Relaxed structures: Sr2ZnAsBi

In Sr2ZnAsBi, one Sr atom in 12 (3-fold site) was replaced by Ca, Cs or Lu. All runs used one cell of 30 atoms, in which the atoms and the lattice relaxed.

Sr2ZnAsBi (P-1), relaxed in r2SCAN:
{"group": "P-1", "cell": {"a": 4.54, "b": 7.743, "c": 9.559, "alpha": 73.26, "beta": 89.99, "gamma": 89.99}, "sites": [["As", "2i", 0.25, 0.8273, 0.177], ["Bi", "2i", 0.25, 0.6968, 0.6984], ["Sr", "2i", 0.2499, 0.2273, 0.0282], ["Sr", "2i", 0.25, 0.1953, 0.6034], ["Zn", "2i", 0.25, 0.5111, 0.2617]]}

Sr2ZnAsBi (P-1), relaxed in PBEsol:
{"group": "P-1", "cell": {"a": 4.504, "b": 7.607, "c": 9.382, "alpha": 74.1, "beta": 89.98, "gamma": 89.99}, "sites": [["As", "2i", 0.2501, 0.8349, 0.1757], ["Bi", "2i", 0.25, 0.6946, 0.6973], ["Sr", "2i", 0.2498, 0.2331, 0.0266], ["Sr", "2i", 0.25, 0.1955, 0.6021], ["Zn", "2i", 0.2501, 0.5157, 0.2652]]}

Sr2ZnAsBi (started in P-1), relaxed in HSE06:
{"group": "P2_1/m", "cell": {"a": 7.81, "b": 4.54, "c": 9.557, "beta": 106.66}, "sites": [["As", "2e", 0.1725, 0.25, 0.1773], ["Bi", "2e", 0.3034, 0.25, 0.6982], ["Sr", "2e", 0.1897, 0.75, 0.3957], ["Sr", "2e", 0.2245, 0.75, 0.9712], ["Zn", "2e", 0.4884, 0.25, 0.2632]]}

Ca substituting for Sr (3-fold site) in Sr2ZnAsBi (P-1), 1 in 12, relaxed in r2SCAN:
30
Lattice="7.713 -4.5283 -0.0016 -5.0058 -0.0001 -9.1313 7.7122 9.0553 -0.0011" pbc="T T T"
Sr 0.86 1.122 -8.874
Sr 0.87 5.659 -8.872
Sr 8.581 5.668 -8.873
As 3.592 -3.445 -7.564
As 3.582 5.711 -7.566
As 3.553 1.13 -7.522
Zn -1.921 1.101 -6.751
Zn 5.781 5.69 -6.752
Zn 5.766 1.132 -6.748
Bi -0.449 3.394 -6.377
Bi 7.255 3.401 -6.377
Bi -0.408 -1.137 -6.346
Sr 3.183 -1.16 -5.523
Sr 3.164 3.42 -5.533
Sr 10.859 3.399 -5.509
Sr -0.409 1.135 -3.619
Sr 7.279 1.128 -3.627
Sr 7.276 5.659 -3.615
Bi 10.889 1.138 -2.769
Bi 3.12 1.112 -2.738
Bi 10.844 5.671 -2.72
Zn 4.641 3.371 -2.393
Zn 12.379 3.416 -2.378
Zn 4.618 -1.13 -2.341
As 6.854 -1.131 -1.618
As 6.853 3.388 -1.613
As 6.886 7.928 -1.601
Sr 9.546 -1.139 -0.278
Sr 9.546 3.401 -0.274
Ca 9.412 7.925 -0.239

Ca substituting for Sr (3-fold site) in Sr2ZnAsBi (P-1), 1 in 12, relaxed in PBEsol:
30
Lattice="7.5805 -4.4933 0.0516 -4.9831 -0.0006 -9.0358 7.5801 8.9859 0.0527" pbc="T T T"
Sr 0.746 1.113 -8.758
Sr 0.757 5.616 -8.756
Sr 8.334 5.624 -8.705
As 3.423 -3.417 -7.441
As 3.384 1.121 -7.397
As 3.415 5.666 -7.441
Zn -1.98 1.097 -6.639
Zn 5.576 1.124 -6.58
Zn 5.592 5.641 -6.586
Bi -0.467 -1.128 -6.257
Bi -0.504 3.369 -6.284
Bi 7.071 3.374 -6.23
Sr 3.083 -1.152 -5.41
Sr 3.063 3.394 -5.418
Sr 10.636 3.374 -5.342
Sr -0.428 1.127 -3.586
Sr 7.131 1.119 -3.538
Sr 7.127 5.614 -3.527
Bi 3.064 1.103 -2.687
Bi 10.703 1.129 -2.66
Bi 10.657 5.628 -2.611
Zn 4.588 3.344 -2.357
Zn 4.567 -1.12 -2.303
Zn 12.195 3.39 -2.286
As 6.783 -1.122 -1.538
As 6.779 3.362 -1.532
As 6.815 7.868 -1.523
Sr 9.42 -1.128 -0.189
Sr 9.417 3.373 -0.186
Ca 9.299 7.864 -0.154

Ca substituting for Sr (3-fold site) in Sr2ZnAsBi (P-1), 1 in 12, relaxed in HSE06:
30
Lattice="7.7843 -4.529 0.0133 -5.0695 0.0005 -9.1412 7.7835 9.0566 0.0131" pbc="T T T"
Sr 0.874 1.123 -8.866
Sr 0.882 5.66 -8.865
Sr 8.667 5.668 -8.849
As 3.61 -3.443 -7.551
As 3.599 5.71 -7.556
As 3.572 1.13 -7.514
Zn -1.958 1.101 -6.741
Zn 5.799 1.132 -6.723
Zn 5.814 5.693 -6.729
Bi -0.467 3.395 -6.376
Bi 7.307 3.403 -6.361
Bi -0.424 -1.137 -6.345
Sr 3.159 -1.159 -5.524
Sr 3.14 3.42 -5.536
Sr 10.902 3.4 -5.498
Sr -0.375 1.135 -3.612
Sr 7.383 1.128 -3.605
Sr 7.378 5.661 -3.594
Bi 10.986 1.137 -2.752
Bi 3.148 1.113 -2.732
Bi 10.938 5.673 -2.703
Zn 4.688 3.373 -2.399
Zn 12.492 3.418 -2.371
Zn 4.666 -1.132 -2.347
As 6.916 -1.132 -1.607
As 6.915 3.389 -1.603
As 6.942 7.93 -1.593
Sr 9.613 -1.14 -0.265
Sr 9.613 3.402 -0.263
Ca 9.481 7.927 -0.229

Cs substituting for Sr (3-fold site) in Sr2ZnAsBi (P-1), 1 in 12, relaxed in r2SCAN:
30
Lattice="7.7292 -4.5071 0.0182 -5.031 0.0063 -9.4715 7.7298 9.015 0.0081" pbc="T T T"
Sr 0.869 1.158 -9.131
Sr 8.625 5.605 -9.103
Sr 0.916 5.655 -9.129
As 3.597 1.136 -7.837
As 3.526 -3.246 -7.721
As 3.568 5.506 -7.711
Zn 5.772 1.139 -6.957
Zn -2.022 1.19 -6.9
Zn 5.759 5.597 -6.894
Bi -0.492 -1.103 -6.478
Bi -0.442 3.392 -6.523
Bi 7.317 3.367 -6.516
Sr 10.935 3.375 -5.794
Sr 3.064 -1.053 -5.712
Sr 3.107 3.34 -5.702
Sr -0.529 1.097 -3.686
Sr 7.209 1.138 -3.69
Sr 7.315 5.655 -3.689
Bi 10.916 5.562 -3.113
Bi 3.237 1.205 -3.047
Bi 10.795 1.112 -2.897
Zn 4.673 -1.164 -2.671
Zn 12.356 3.334 -2.516
Zn 4.678 3.445 -2.505
As 6.767 -1.128 -1.604
As 6.853 3.403 -1.617
As 6.772 7.875 -1.625
Cs 2.188 -1.132 -0.33
Sr 9.517 -1.134 -0.299
Sr 9.575 3.385 -0.282

Cs substituting for Sr (3-fold site) in Sr2ZnAsBi (P-1), 1 in 12, relaxed in PBEsol:
30
Lattice="7.5954 -4.4698 0.0607 -4.9957 0.007 -9.3561 7.5922 8.934 0.0516" pbc="T T T"
Sr 0.756 1.147 -8.997
Sr 0.793 5.601 -9.001
Sr 8.369 5.559 -8.935
As 3.443 1.125 -7.713
As 3.369 -3.229 -7.602
As 3.409 5.458 -7.601
Zn 5.591 1.125 -6.781
Zn -2.073 1.174 -6.759
Zn 5.576 5.551 -6.727
Bi -0.532 -1.095 -6.373
Bi 7.133 3.339 -6.368
Bi -0.489 3.359 -6.407
Sr 2.974 -1.046 -5.602
Sr 3.026 3.314 -5.591
Sr 10.693 3.334 -5.641
Sr -0.518 1.09 -3.639
Sr 7.076 1.129 -3.606
Sr 7.166 5.602 -3.604
Bi 3.171 1.191 -2.984
Bi 10.726 5.509 -3.01
Bi 10.611 1.105 -2.807
Zn 4.618 -1.152 -2.645
Zn 4.619 3.411 -2.469
Zn 12.181 3.304 -2.436
As 6.685 -1.114 -1.534
As 6.771 3.369 -1.542
As 6.709 7.805 -1.541
Cs 2.185 -1.122 -0.295
Sr 9.386 -1.128 -0.231
Sr 9.45 3.353 -0.218

Cs substituting for Sr (3-fold site) in Sr2ZnAsBi (P-1), 1 in 12, relaxed in HSE06:
30
Lattice="7.7906 -4.5095 0.0424 -5.1005 0.0065 -9.4786 7.7948 9.0262 0.0302" pbc="T T T"
Sr 0.867 1.16 -9.113
Sr 8.686 5.613 -9.068
Sr 0.911 5.665 -9.114
As 3.601 1.142 -7.824
As 3.526 -3.246 -7.71
As 3.567 5.517 -7.698
Zn 5.78 1.139 -6.906
Zn -2.084 1.187 -6.866
Zn 5.765 5.599 -6.847
Bi -0.527 -1.106 -6.465
Bi -0.474 3.391 -6.501
Bi 7.351 3.374 -6.477
Sr 10.962 3.383 -5.767
Sr 3.035 -1.049 -5.711
Sr 3.072 3.345 -5.698
Sr -0.503 1.096 -3.666
Sr 7.294 1.143 -3.649
Sr 7.418 5.663 -3.646
Bi 3.265 1.208 -3.052
Bi 11.018 5.572 -3.093
Bi 10.876 1.122 -2.871
Zn 4.716 -1.155 -2.674
Zn 12.474 3.339 -2.502
Zn 4.718 3.459 -2.518
As 6.821 -1.128 -1.581
As 6.9 3.407 -1.593
As 6.836 7.88 -1.599
Cs 2.195 -1.133 -0.328
Sr 9.576 -1.131 -0.284
Sr 9.63 3.392 -0.267

Lu substituting for Sr (3-fold site) in Sr2ZnAsBi (P-1), 1 in 12, relaxed in r2SCAN:
30
Lattice="7.6026 -4.5335 0.0364 -4.9794 -0.002 -9.173 7.5909 9.0473 0.0459" pbc="T T T"
Sr 0.765 -3.349 -8.901
Sr 0.739 1.09 -8.902
Sr 0.775 5.634 -8.899
As 3.571 -3.534 -7.653
As 3.558 5.798 -7.681
As 3.429 1.119 -7.523
Zn -1.865 1.049 -6.769
Zn 5.631 1.13 -6.746
Zn 5.707 5.727 -6.718
Bi -0.481 3.401 -6.381
Bi 7.114 3.397 -6.355
Bi -0.348 -1.148 -6.263
Sr 3.112 3.448 -5.573
Sr 3.23 -1.184 -5.492
Sr 10.677 3.378 -5.452
Sr 7.054 1.111 -3.598
Sr -0.467 1.17 -3.62
Sr 7.177 5.62 -3.568
Bi 10.757 1.132 -2.758
Bi 2.981 1.116 -2.748
Bi 10.693 5.612 -2.688
Zn 4.529 3.331 -2.384
Zn 12.25 3.392 -2.338
Zn 4.324 -1.122 -1.878
As 6.699 -1.125 -1.608
As 6.726 3.368 -1.57
As 6.876 7.923 -1.534
Sr 9.371 -1.127 -0.289
Sr 9.414 3.371 -0.28
Lu 9.215 7.949 -0.191

Lu substituting for Sr (3-fold site) in Sr2ZnAsBi (P-1), 1 in 12, relaxed in PBEsol:
30
Lattice="7.5199 -4.4911 0.0516 -4.9408 0.0039 -9.0157 7.4994 8.9476 0.057" pbc="T T T"
Sr 0.697 5.585 -8.754
Sr 0.689 1.095 -8.744
Sr 8.212 5.623 -8.694
As 3.455 -3.51 -7.528
As 3.422 5.728 -7.536
As 3.326 1.102 -7.373
Zn -1.93 1.048 -6.602
Zn 5.513 1.11 -6.563
Zn 5.559 5.638 -6.566
Bi -0.503 3.36 -6.268
Bi -0.401 -1.14 -6.205
Bi 7.01 3.355 -6.223
Sr 3.142 -1.197 -5.397
Sr 3.055 3.41 -5.438
Sr 10.549 3.343 -5.306
Sr -0.444 1.154 -3.582
Sr 7.037 1.106 -3.531
Sr 7.053 5.569 -3.511
Bi 2.938 1.08 -2.665
Bi 10.639 1.122 -2.665
Bi 10.53 5.599 -2.557
Zn 4.517 3.292 -2.356
Zn 12.123 3.385 -2.277
Zn 4.428 -1.092 -2.095
As 6.712 -1.118 -1.537
As 6.699 3.332 -1.517
As 6.82 7.842 -1.485
Sr 9.342 -1.123 -0.209
Sr 9.343 3.325 -0.205
Lu 9.145 7.831 -0.161

Lu substituting for Sr (3-fold site) in Sr2ZnAsBi (P-1), 1 in 12, relaxed in HSE06:
30
Lattice="7.6929 -4.5296 0.0281 -5.0275 0 -9.1517 7.6812 9.0397 0.0347" pbc="T T T"
Sr 0.803 -3.35 -8.883
Sr 0.8 1.095 -8.881
Sr 0.806 5.629 -8.889
As 3.593 5.795 -7.661
As 3.607 -3.528 -7.625
As 3.487 1.123 -7.501
Zn -1.885 1.04 -6.766
Zn 5.711 1.129 -6.736
Zn 5.772 5.724 -6.717
Bi -0.479 3.392 -6.386
Bi 7.206 3.397 -6.358
Bi -0.337 -1.15 -6.278
Sr 3.116 3.449 -5.568
Sr 3.23 -1.183 -5.49
Sr 10.755 3.376 -5.453
Sr 7.225 1.107 -3.598
Sr -0.428 1.166 -3.618
Sr 7.282 5.623 -3.571
Bi 2.998 1.111 -2.715
Bi 10.889 1.128 -2.75
Bi 10.802 5.627 -2.671
Zn 4.591 3.319 -2.372
Zn 12.384 3.404 -2.344
Zn 4.432 -1.109 -1.981
As 6.798 -1.128 -1.613
As 6.817 3.363 -1.587
As 6.943 7.919 -1.545
Sr 9.473 -1.13 -0.283
Sr 9.508 3.37 -0.284
Lu 9.304 7.944 -0.21
